Relaxed structures: Sc6NbO12

One point defect at a time was put into Sc6NbO12: O vacancy (3-fold site); O interstitial; H interstitial. The perfect cell has 38 atoms. Its lattice was held, and the atoms relaxed.

A neutral O vacancy (3-fold site) in Sc6NbO12 (R-3), 38-atom cell, relaxed in r2SCAN:
37
Lattice="4.6412 -2.6796 5.8213 -4.6412 -2.6796 5.8213 0 -5.3592 -5.8213" pbc="T T T"
O -1.097 -6.845 -2.487
O -0.66 -3.714 -2.404
O -1.946 -5.127 -0.612
O 0.62 -7.038 -0.505
O 1.122 -3.841 -0.425
Sc -1.439 -7.063 -0.294
Sc -0.848 -3.424 -0.252
Sc 2.007 -5.657 -0.018
Nb 0.118 -0.188 0.108
O 2.997 -7.556 0.599
O -3.673 -6.696 0.968
O 0.807 -1.547 1.146
O -1.145 -6.63 1.839
O -0.716 -3.908 1.833
O 1.687 -5.713 2.079
O -3.782 -4.44 2.408
Sc -0.797 -8.577 2.53
Sc -2.485 -2.854 2.583
Sc 3.416 -4.478 2.758
Nb -0.091 -5.352 2.962
Sc 2.39 -7.651 3.115
Sc -3.225 -6.329 3.169
Sc 0.912 -1.979 3.247
O -2.532 -8.293 3.645
O 0.969 -3.976 3.948
O 0.436 -7.133 3.952
O -1.64 -5.184 4.098
O -3.212 -2.617 4.579
O 3.721 -4.129 4.819
Sc 1.314 -3.569 5.947
Sc 0.887 -7.336 6.098
Sc -2.05 -5.246 6.165
O 1.857 -5.53 6.302
O -0.868 -3.583 6.303
O -1.109 -7.061 6.415
O 1.169 -3.694 8.023
O -1.747 -5.176 8.281

A neutral O vacancy (3-fold site) in Sc6NbO12 (R-3), 38-atom cell, relaxed in PBEsol:
37
Lattice="4.6157 -2.6649 5.7936 -4.6157 -2.6649 5.7936 0 -5.3297 -5.7936" pbc="T T T"
O -1.091 -6.806 -2.47
O -0.65 -3.693 -2.394
O -1.937 -5.095 -0.617
O 0.612 -6.997 -0.499
O 1.12 -3.816 -0.431
Sc -1.443 -7.029 -0.297
Sc -0.845 -3.4 -0.26
Sc 1.995 -5.623 -0.021
Nb 0.115 -0.19 0.11
O 2.973 -7.515 0.614
O -3.646 -6.655 0.958
O 0.795 -1.55 1.147
O -1.152 -6.593 1.83
O -0.707 -3.887 1.813
O 1.687 -5.682 2.07
O -3.764 -4.416 2.393
Sc -0.792 -8.529 2.518
Sc -2.46 -2.844 2.568
Sc 3.394 -4.457 2.737
Nb -0.09 -5.326 2.95
Sc 2.377 -7.609 3.096
Sc -3.2 -6.291 3.159
Sc 0.91 -1.972 3.24
O -2.516 -8.251 3.634
O 0.428 -7.099 3.928
O 0.966 -3.953 3.934
O -1.636 -5.142 4.081
O -3.19 -2.617 4.554
O 3.69 -4.1 4.788
Sc 1.31 -3.544 5.926
Sc 0.884 -7.295 6.071
Sc -2.042 -5.212 6.141
O 1.85 -5.501 6.272
O -0.856 -3.561 6.275
O -1.104 -7.017 6.381
O 1.163 -3.684 7.991
O -1.738 -5.144 8.241

A neutral O interstitial in Sc6NbO12 (R-3), 38-atom cell, relaxed in r2SCAN:
39
Lattice="4.6412 -2.6796 5.8213 -4.6412 -2.6796 5.8213 0 -5.3592 -5.8213" pbc="T T T"
O -1.067 -6.867 -2.437
O -0.712 -3.652 -2.376
O 1.957 -5.475 -2.216
O -2.047 -5.207 -0.63
O 0.793 -7.111 -0.542
O 0.971 -3.315 -0.446
Sc -1.29 -7.067 -0.291
Sc -1.122 -3.43 -0.275
O 0.753 -4.587 -0.188
Sc 2.389 -5.961 -0.053
O 2.987 -7.773 0.96
O -3.666 -6.724 1.046
O 0.839 -1.454 1.116
O -1.121 -6.608 1.826
O -0.757 -3.811 1.785
O 1.715 -5.625 1.946
Sc -2.493 -2.928 2.636
Sc 3.322 -4.398 2.727
Sc -0.738 -8.545 2.75
Sc -3.23 -6.274 2.949
Nb -0.066 -5.299 2.906
Sc 2.479 -7.744 3.05
Sc 0.918 -1.943 3.173
O 0.556 -6.95 3.84
O 1.011 -3.968 3.882
O -1.63 -5.164 4.02
O -2.926 -2.896 4.72
O -0.49 -9.158 4.786
O 3.588 -4.057 4.85
Nb -4.546 -2.752 5.753
Sc 0.722 -7.46 5.952
Sc 1.371 -3.62 5.992
Sc -1.959 -4.974 6.17
O 1.711 -5.605 6.26
O -1.221 -6.904 6.352
O -0.698 -3.52 6.382
O 1.169 -3.815 8.144
O 0.754 -7.089 8.18
O -1.746 -5.082 8.284

A neutral O interstitial in Sc6NbO12 (R-3), 38-atom cell, relaxed in PBEsol:
39
Lattice="4.6157 -2.6649 5.7936 -4.6157 -2.6649 5.7936 0 -5.3297 -5.7936" pbc="T T T"
O -1.066 -6.819 -2.427
O -0.692 -3.637 -2.367
O 1.955 -5.449 -2.205
O -2.04 -5.173 -0.634
O 0.776 -7.066 -0.54
O 0.965 -3.317 -0.466
Sc -1.297 -7.031 -0.301
Sc -1.11 -3.411 -0.274
Sc 2.375 -5.926 -0.059
O 0.726 -4.576 -0.137
O 2.968 -7.73 0.95
O -3.63 -6.69 1.04
O 0.831 -1.454 1.111
O -1.118 -6.562 1.81
O -0.747 -3.772 1.783
O 1.724 -5.62 1.956
Sc -2.476 -2.904 2.616
Sc -0.744 -8.489 2.732
Sc 3.302 -4.379 2.711
Sc -3.194 -6.238 2.943
Nb -0.057 -5.27 2.891
Sc 2.452 -7.682 3.033
Sc 0.916 -1.928 3.158
O 0.543 -6.919 3.83
O 1.018 -3.938 3.864
O -1.615 -5.134 4.006
O -2.903 -2.894 4.688
O -0.481 -9.103 4.761
O 3.562 -4.041 4.822
Nb -4.522 -2.738 5.724
Sc 0.715 -7.425 5.931
Sc 1.368 -3.597 5.964
Sc -1.96 -4.944 6.141
O 1.697 -5.576 6.235
O -1.223 -6.866 6.325
O -0.694 -3.497 6.354
O 0.749 -7.052 8.137
O 1.162 -3.79 8.101
O -1.732 -5.052 8.243

A neutral H interstitial in Sc6NbO12 (R-3), 38-atom cell, relaxed in r2SCAN:
39
Lattice="4.6412 -2.6796 5.8213 -4.6412 -2.6796 5.8213 0 -5.3592 -5.8213" pbc="T T T"
O -0.641 -3.686 -2.457
O -1.098 -6.869 -2.443
O 1.918 -5.62 -2.387
O -1.815 -5.156 -0.59
O 0.739 -7.084 -0.527
O 1.182 -3.908 -0.52
Sc 2.248 -5.718 -0.261
Sc -0.764 -3.379 -0.271
Sc -1.378 -7.118 -0.223
O 3.021 -7.852 0.947
O -3.487 -6.759 0.941
O 0.707 -1.577 1.043
O -0.652 -3.85 1.847
O -1.039 -6.692 1.926
O 1.766 -5.604 1.851
O -3.729 -4.452 2.322
Sc -2.461 -2.846 2.513
Sc -0.824 -8.714 2.676
Sc 3.501 -4.471 2.656
Nb 0.154 -5.369 2.804
Sc 2.531 -7.745 3.071
Sc -3.212 -6.364 3.057
Sc 0.85 -2.038 3.134
O 0.702 -6.9 3.927
O 0.967 -4.025 3.958
O -1.63 -5.176 4.052
H -1.993 -4.266 4.21
O -2.896 -2.965 4.646
O -0.57 -9.2 4.727
O 3.76 -4.087 4.698
Nb -4.586 -2.743 5.764
Sc 0.919 -7.413 5.977
Sc 1.28 -3.61 5.999
Sc -2.136 -5.22 6.195
O 1.921 -5.543 6.256
O -1.039 -6.967 6.358
O -0.806 -3.651 6.357
O 1.14 -3.78 8.124
O -1.833 -5.231 8.246

A neutral H interstitial in Sc6NbO12 (R-3), 38-atom cell, relaxed in PBEsol:
39
Lattice="4.6157 -2.6649 5.7936 -4.6157 -2.6649 5.7936 0 -5.3297 -5.7936" pbc="T T T"
O -1.096 -6.832 -2.424
O 1.905 -5.597 -2.375
O -0.629 -3.668 -2.446
O -1.8 -5.123 -0.589
O 0.731 -7.045 -0.524
O 1.185 -3.888 -0.527
Sc 2.241 -5.69 -0.263
Sc -0.755 -3.354 -0.279
Sc -1.373 -7.082 -0.228
O 3.002 -7.806 0.949
O -3.455 -6.724 0.93
O 0.7 -1.577 1.041
O 1.759 -5.58 1.841
O -0.635 -3.818 1.829
O -1.045 -6.657 1.917
O -3.711 -4.429 2.304
Sc -2.435 -2.836 2.491
Sc 3.476 -4.454 2.636
Sc -0.82 -8.662 2.66
Nb 0.145 -5.338 2.797
Sc -3.179 -6.325 3.048
Sc 2.509 -7.699 3.066
Sc 0.844 -2.037 3.123
O 0.694 -6.868 3.913
O 0.971 -4.004 3.948
O -1.629 -5.125 4.025
H -2.043 -4.204 4.212
O -2.868 -2.974 4.623
O -0.561 -9.147 4.703
O 3.735 -4.063 4.668
Nb -4.565 -2.729 5.742
Sc 0.919 -7.38 5.953
Sc 1.276 -3.586 5.978
O 1.914 -5.516 6.222
Sc -2.124 -5.19 6.166
O -1.035 -6.927 6.325
O -0.795 -3.63 6.33
O 1.138 -3.765 8.086
O -1.821 -5.2 8.207
